Relaxed structures: W2V2S7Se

In W2V2S7Se, one V atom in 4 (site 1 of 2) was replaced by Cr, Sb or Ta. All runs used one cell of 24 atoms, in which the atoms and the lattice relaxed.

W2V2S7Se (P1), spin-polarized, relaxed in rVV10:
24
Lattice="-1.1629 -3.2328 5.4736 1.1632 -3.2338 -5.4741 12.6449 -1.6174 -0.1737" pbc="T T T"
V 10.428 -4.851 -4.458
S 2.189 -3.234 -3.352
S 8.581 -4.851 -2.941
S 5.277 -3.234 -2.693
S 11.496 -4.85 -2.325
V 9.849 -6.467 -1.723
V 9.849 -3.234 -1.723
W 3.353 -3.234 -1.21
S 1.636 -4.85 -0.604
S 1.636 -1.617 -0.604
S 8.005 -6.467 -0.209
S 8.004 -3.234 -0.209
Se 4.87 -4.85 0.081
Se 4.87 -1.617 0.082
S 10.912 -6.467 0.412
S 10.912 -3.234 0.412
V 9.265 -4.85 1.016
W 2.765 -4.85 1.555
W 2.765 -1.617 1.555
S 1.026 -3.233 2.122
S 7.418 -4.85 2.533
S 4.114 -3.233 2.78
S 10.333 -4.85 3.149
W 2.189 -3.233 4.264

W2V2S7Se (started in P1), spin-polarized, relaxed in r2SCAN+D3(BJ):
{"group": "Cm", "cell": {"a": 25.199, "b": 3.187, "c": 5.516, "beta": 102.64}, "sites": [["S", "2a", 0.0641, 0, 0.3974], ["S", "2a", 0.0642, 0.5, 0.8973], ["S", "2a", 0.1839, 0.5, 0.0175], ["S", "2a", 0.184, 0, 0.5166], ["S", "2a", 0.3141, 0.5, 0.481], ["S", "2a", 0.4395, 0, 0.1059], ["S", "2a", 0.4406, 0.5, 0.6078], ["Se", "2a", 0.3074, 0, 0.9742], ["V", "2a", 0.1239, 0.5, 0.2907], ["V", "2a", 0.124, 0, 0.7904], ["W", "2a", 0.3772, 0.5, 0.2132], ["W", "2a", 0.3772, 0, 0.7081]]}

W2V2S7Se (P1), spin-polarized, relaxed in HSE06+D3(BJ):
24
Lattice="-1.1292 -3.1325 5.303 1.1271 -3.1325 -5.3034 12.1846 -1.5622 -0.1854" pbc="T T T"
V 10.047 -4.696 -4.332
S 2.082 -3.131 -3.258
S 8.236 -4.695 -2.865
S 5.134 -3.132 -2.606
S 11.108 -4.696 -2.26
V 9.487 -6.262 -1.681
V 9.488 -3.13 -1.681
W 3.236 -3.131 -1.174
S 1.538 -4.697 -0.597
S 1.539 -1.565 -0.597
S 7.676 -6.262 -0.223
S 7.677 -3.129 -0.222
Se 4.724 -4.698 0.078
Se 4.725 -1.566 0.078
S 10.54 -6.262 0.392
S 10.541 -3.13 0.392
V 8.919 -4.696 0.971
W 2.668 -4.698 1.501
W 2.669 -1.565 1.501
S 0.954 -3.131 2.045
S 7.108 -4.695 2.438
S 4.006 -3.132 2.698
S 9.98 -4.696 3.043
W 2.108 -3.131 4.129

Cr substituting for V (site 1 of 2) in W2V2S7Se (P1), 1 in 4, spin-polarized, relaxed in rVV10:
24
Lattice="-1.156 -3.224 5.4594 1.1552 -3.2248 -5.46 12.5893 -1.6107 -0.1678" pbc="T T T"
Cr 10.375 -4.835 -4.436
S 2.171 -3.224 -3.345
S 8.558 -4.836 -2.927
S 5.264 -3.225 -2.687
S 11.425 -4.836 -2.323
V 9.804 -6.464 -1.725
V 9.804 -3.207 -1.725
W 3.339 -3.224 -1.207
S 1.621 -4.836 -0.604
S 1.62 -1.612 -0.604
S 7.987 -6.452 -0.193
S 7.988 -3.218 -0.192
Se 4.861 -4.836 0.079
Se 4.861 -1.612 0.081
S 10.84 -6.453 0.413
S 10.84 -3.219 0.414
V 9.217 -4.836 1.044
W 2.756 -4.836 1.549
W 2.755 -1.611 1.549
S 1.015 -3.224 2.114
S 7.369 -4.835 2.531
S 4.108 -3.224 2.773
S 10.3 -4.835 3.149
W 2.183 -3.224 4.252

Sb substituting for V (site 1 of 2) in W2V2S7Se (P1), 1 in 4, spin-polarized, relaxed in rVV10:
24
Lattice="-1.1943 -3.306 5.5963 1.1944 -3.3073 -5.5971 12.6439 -1.6533 -0.2504" pbc="T T T"
Sb 10.456 -4.961 -4.622
S 2.224 -3.309 -3.426
S 8.502 -4.958 -2.932
S 5.27 -3.305 -2.775
S 11.538 -4.958 -2.285
V 9.852 -6.591 -1.814
V 9.852 -3.33 -1.812
W 3.361 -3.307 -1.25
S 1.667 -4.963 -0.617
S 1.67 -1.651 -0.615
S 7.956 -6.481 -0.359
S 7.956 -3.439 -0.36
Se 4.842 -4.959 0.067
Se 4.848 -1.655 0.063
S 10.985 -6.478 0.291
S 10.986 -3.443 0.29
V 9.26 -4.959 0.947
W 2.751 -4.959 1.585
W 2.756 -1.654 1.586
S 1.034 -3.305 2.175
S 7.43 -4.96 2.537
S 4.079 -3.309 2.821
S 10.281 -4.96 3.143
W 2.172 -3.306 4.348

Sb substituting for V (site 1 of 2) in W2V2S7Se (P1), 1 in 4, spin-polarized, relaxed in r2SCAN+D3(BJ) (doubtful):
24
Lattice="-1.1737 -3.2508 5.5042 1.1737 -3.2509 -5.5043 12.5949 -1.6252 -0.2099" pbc="T T T"
Sb 10.4 -4.876 -4.514
S 2.226 -3.252 -3.363
S 8.479 -4.876 -2.891
S 5.229 -3.25 -2.721
S 11.487 -4.875 -2.254
V 9.812 -6.494 -1.761
V 9.811 -3.258 -1.76
W 3.346 -3.251 -1.221
S 1.673 -4.878 -0.6
S 1.675 -1.624 -0.599
S 7.93 -6.408 -0.307
S 7.93 -3.344 -0.307
Se 4.8 -4.876 0.07
Se 4.803 -1.626 0.067
S 10.932 -6.408 0.337
S 10.932 -3.345 0.338
V 9.225 -4.876 0.978
W 2.749 -4.876 1.565
W 2.752 -1.626 1.565
S 1.054 -3.25 2.144
S 7.42 -4.876 2.523
S 4.057 -3.252 2.783
S 10.243 -4.876 3.123
W 2.175 -3.25 4.284

Sb substituting for V (site 1 of 2) in W2V2S7Se (P1), 1 in 4, spin-polarized, relaxed in HSE06+D3(BJ) (doubtful):
24
Lattice="-1.1544 -3.1993 5.4165 1.1549 -3.1982 -5.4157 12.1798 -1.6002 -0.2513" pbc="T T T"
Sb 10.071 -4.797 -4.473
S 2.115 -3.2 -3.325
S 8.161 -4.799 -2.892
S 5.124 -3.197 -2.682
S 11.163 -4.8 -2.257
V 9.49 -6.384 -1.763
V 9.49 -3.214 -1.763
W 3.242 -3.199 -1.21
S 1.566 -4.8 -0.607
S 1.568 -1.598 -0.607
S 7.62 -6.316 -0.336
S 7.62 -3.281 -0.335
Se 4.699 -4.797 0.064
Se 4.703 -1.6 0.06
S 10.613 -6.313 0.308
S 10.612 -3.283 0.308
V 8.914 -4.798 0.924
W 2.655 -4.798 1.528
W 2.659 -1.6 1.528
S 0.963 -3.198 2.094
S 7.125 -4.8 2.449
S 3.971 -3.201 2.734
S 9.928 -4.799 3.042
W 2.091 -3.199 4.206

Ta substituting for V (site 1 of 2) in W2V2S7Se (P1), 1 in 4, spin-polarized, relaxed in rVV10:
24
Lattice="-1.1743 -3.2544 5.5098 1.1747 -3.2553 -5.5102 12.6987 -1.6281 -0.1898" pbc="T T T"
Ta 10.481 -4.884 -4.503
S 2.212 -3.256 -3.37
S 8.58 -4.883 -2.939
S 5.288 -3.254 -2.713
S 11.573 -4.883 -2.302
V 9.893 -6.511 -1.75
V 9.893 -3.256 -1.75
W 3.367 -3.255 -1.217
S 1.657 -4.883 -0.604
S 1.658 -1.627 -0.604
S 8.011 -6.47 -0.258
S 8.011 -3.296 -0.258
Se 4.873 -4.882 0.082
Se 4.875 -1.628 0.081
S 10.999 -6.469 0.382
S 10.999 -3.297 0.382
V 9.304 -4.883 1.006
W 2.772 -4.882 1.568
W 2.773 -1.627 1.568
S 1.039 -3.254 2.141
S 7.462 -4.883 2.535
S 4.114 -3.255 2.797
S 10.361 -4.883 3.151
W 2.194 -3.254 4.293

Ta substituting for V (site 1 of 2) in W2V2S7Se (P1), 1 in 4, spin-polarized, relaxed in r2SCAN+D3(BJ):
24
Lattice="-1.1569 -3.2093 5.4339 1.157 -3.2094 -5.4339 12.6489 -1.6048 -0.1572" pbc="T T T"
Ta 10.429 -4.815 -4.417
S 2.217 -3.21 -3.316
S 8.55 -4.814 -2.878
S 5.246 -3.209 -2.669
S 11.512 -4.814 -2.249
V 9.85 -6.42 -1.703
V 9.85 -3.209 -1.703
W 3.354 -3.209 -1.193
S 1.669 -4.814 -0.589
S 1.669 -1.604 -0.588
S 7.989 -6.382 -0.229
S 7.988 -3.247 -0.23
Se 4.827 -4.813 0.085
Se 4.829 -1.605 0.083
S 10.945 -6.381 0.403
S 10.945 -3.248 0.403
V 9.268 -4.814 1.017
W 2.768 -4.814 1.553
W 2.769 -1.605 1.553
S 1.061 -3.209 2.119
S 7.448 -4.814 2.524
S 4.09 -3.21 2.765
S 10.317 -4.814 3.131
W 2.198 -3.209 4.241

Ta substituting for V (site 1 of 2) in W2V2S7Se (P1), 1 in 4, spin-polarized, relaxed in HSE06+D3(BJ):
24
Lattice="-1.1388 -3.1586 5.348 1.1388 -3.1588 -5.3481 12.2179 -1.5794 -0.2043" pbc="T T T"
Ta 10.089 -4.739 -4.384
S 2.103 -3.16 -3.281
S 8.214 -4.738 -2.868
S 5.137 -3.158 -2.632
S 11.175 -4.738 -2.239
V 9.517 -6.318 -1.715
V 9.516 -3.159 -1.714
W 3.246 -3.159 -1.184
S 1.559 -4.739 -0.597
S 1.56 -1.578 -0.597
S 7.666 -6.277 -0.273
S 7.665 -3.2 -0.273
Se 4.721 -4.737 0.078
Se 4.724 -1.58 0.075
S 10.617 -6.274 0.36
S 10.618 -3.203 0.36
V 8.942 -4.737 0.962
W 2.671 -4.738 1.515
W 2.673 -1.579 1.515
S 0.966 -3.158 2.07
S 7.14 -4.738 2.445
S 4 -3.16 2.715
S 9.988 -4.738 3.046
W 2.11 -3.158 4.164
